Relaxed structures: V6Cr5Al

In V6Cr5Al, every Al atom was replaced by Zn, Ga, In or Tl. Each began in the structure of V6Cr5Al, and the atoms and the lattice relaxed within its symmetry.

V6Cr5Al (Immm), relaxed in PBEsol:
{"group": "Immm", "cell": {"a": 4.086, "b": 5.821, "c": 12.324}, "sites": [["Al", "2c", 0, 0, 0.5], ["Cr", "2b", 0, 0.5, 0.5], ["Cr", "4i", 0, 0, 0.1689], ["Cr", "4j", 0, 0.5, 0.1606], ["V", "4g", 0, 0.2346, 0], ["V", "8l", 0, 0.2561, 0.3293]]}

V6Cr5Zn (Immm), relaxed in PBEsol:
{"group": "Immm", "cell": {"a": 4.066, "b": 5.812, "c": 12.311}, "sites": [["Cr", "2b", 0, 0.5, 0.5], ["Cr", "4i", 0, 0, 0.1677], ["Cr", "4j", 0, 0.5, 0.1618], ["V", "4g", 0, 0.235, 0], ["V", "8l", 0, 0.2551, 0.3298], ["Zn", "2c", 0, 0, 0.5]]}

V6Cr5Ga (Immm), relaxed in PBEsol:
{"group": "Immm", "cell": {"a": 4.08, "b": 5.815, "c": 12.313}, "sites": [["Cr", "2b", 0, 0.5, 0.5], ["Cr", "4i", 0, 0, 0.1686], ["Cr", "4j", 0, 0.5, 0.1611], ["Ga", "2c", 0, 0, 0.5], ["V", "4g", 0, 0.235, 0], ["V", "8l", 0, 0.2558, 0.3296]]}

V6Cr5In (Immm), relaxed in PBEsol:
{"group": "Immm", "cell": {"a": 4.154, "b": 5.925, "c": 12.377}, "sites": [["Cr", "2b", 0, 0.5, 0.5], ["Cr", "4i", 0, 0, 0.1687], ["Cr", "4j", 0, 0.5, 0.164], ["In", "2c", 0, 0, 0.5], ["V", "4g", 0, 0.2226, 0], ["V", "8l", 0, 0.2612, 0.3252]]}

V6Cr5Tl (Immm), relaxed in PBEsol:
{"group": "Immm", "cell": {"a": 4.164, "b": 5.967, "c": 12.372}, "sites": [["Cr", "2b", 0, 0.5, 0.5], ["Cr", "4i", 0, 0, 0.1686], ["Cr", "4j", 0, 0.5, 0.1647], ["Tl", "2c", 0, 0, 0.5], ["V", "4g", 0, 0.218, 0], ["V", "8l", 0, 0.2634, 0.3241]]}

V6Cr5In (Immm), held on the lattice of V6Cr5Al, relaxed in r2SCAN:
{"group": "Immm", "cell": {"a": 4.106, "b": 5.853, "c": 12.437}, "sites": [["Cr", "2b", 0, 0.5, 0.5], ["Cr", "4i", 0, 0, 0.1684], ["Cr", "4j", 0, 0.5, 0.1629], ["In", "2c", 0, 0, 0.5], ["V", "4g", 0, 0.2229, 0], ["V", "8l", 0, 0.2601, 0.3256]]}

V6Cr5In (Immm), held on the lattice of V6Cr5Al, relaxed in PBEsol:
{"group": "Immm", "cell": {"a": 4.087, "b": 5.821, "c": 12.324}, "sites": [["Cr", "2b", 0, 0.5, 0.5], ["Cr", "4i", 0, 0, 0.1686], ["Cr", "4j", 0, 0.5, 0.1633], ["In", "2c", 0, 0, 0.5], ["V", "4g", 0, 0.2237, 0], ["V", "8l", 0, 0.26, 0.3258]]}
